Crystal record: CdZn2Sc2O6 (R3m)

This crystal was derived from CdZn2In2O6 (R3m; itself made from Zn3In2O6 by substitution) by replacing In by Sc.

Structure relaxed by PBE in a DFT program. Also run on that structure: the hybrid HSE06 and r2SCAN. Relaxed separately: the machine-learned potential SevenNet-0.

Computing times, on virtual CPUs of a shared Intel Xeon (Granite Rapids) server
Method | k-points | One run
PBE | 8×8×8 | 2.9 min on 1 CPU
r2SCAN | 8×8×8 | 1.8 min on 1 CPU
HSE06 | 5×5×5 | 4.3 min on 2 CPUs
SevenNet-0 | n/a | under 1 s on 1 CPU
One run is the wall time to compute the 11-atom cell from scratch, at fixed geometry with those k-points, plus any analysis of its bands, orbitals and charges, which differs between methods.

Property | Method and value
Band gap (eV) | PBE gives 1.29, HSE06 gives 2.69, r2SCAN gives 1.61
Formation energy (eV/atom) | PBE gives −2.226, SevenNet-0 gives −2.275
Volume per atom (Å³) | PBE gives 13.22, SevenNet-0 gives 13.31
Bulk modulus (GPa) | SevenNet-0 gives 135
Harmonic-mean electron mass (m_e) | PBE gives 0.368, r2SCAN gives 0.423
Harmonic-mean hole mass (m_e) | PBE gives 0.89, r2SCAN gives 1.03

In PBE the gap is direct; the valence edge is mainly O p.

At 0 K, SevenNet-0 finds no imaginary vibration in a supercell of 44 atoms.

Trigonal, R3m (No. 160, hexagonal axes), with a = 3.395 Å, c = 43.715 Å
O 3a (0, 0, 0.0834), 3a (0, 0, 0.9209), 3a (0, 0, 0.7988), 3a (0, 0, 0.1813), 3a (0, 0, 0.6912), 3a (0, 0, 0.3132)
Zn 3a (0, 0, 0.7368), 3a (0, 0, 0.2684)
Cd 3a (0, 0, 0.8702)
Sc 3a (0, 0, 0.0028), 3a (0, 0, 0.1330)

Zn has 4 O at 1.96 to 2.06 Å; Cd has 4 O at 2.19 to 2.21 Å.